Relaxed structures: IrTe2

In IrTe2, every Te atom was replaced by S or Se. Each began in the structure of IrTe2, and the atoms and the lattice relaxed within its symmetry.

IrS2 (P-3m1), unstable to distortion according to a learned potential, relaxed in PBE+D3(BJ) (VASP):
{"group": "P-3m1", "cell": {"a": 3.508, "c": 4.717}, "sites": [["Ir", "1a", 0, 0, 0], ["S", "2d", "1/3", "2/3", 0.7415]]}

IrSe2 (P-3m1), relaxed in PBE+D3(BJ) (VASP):
{"group": "P-3m1", "cell": {"a": 3.676, "c": 4.98}, "sites": [["Ir", "1a", 0, 0, 0], ["Se", "2d", "1/3", "2/3", 0.7381]]}
